Relaxed structures: CaO

In CaO, every O atom was replaced by S or Se. Each began in the structure of CaO, and the atoms and the lattice relaxed within its symmetry.

CaO (Fm-3m), relaxed in PW91 (GPAW):
{"group": "Fm-3m", "cell": {"a": 4.83}, "sites": [["Ca", "4a", 0, 0, 0], ["O", "4b", 0, 0, 0.5]]}

CaSe (Fm-3m), relaxed in PW91 (GPAW):
{"group": "Fm-3m", "cell": {"a": 5.959}, "sites": [["Ca", "4a", 0, 0, 0], ["Se", "4b", 0, 0, 0.5]]}
